Relaxed structures: TiN

In TiN, every Ti atom was replaced by Sc, Zr or Hf. Each began in the structure of TiN, and the atoms and the lattice relaxed within its symmetry.

HfN (Fm-3m), held on the lattice of TiN, relaxed in LDA (VASP):
{"group": "Fm-3m", "cell": {"a": 4.176}, "sites": [["Hf", "4a", 0, 0, 0], ["N", "4b", 0, 0, 0.5]]}
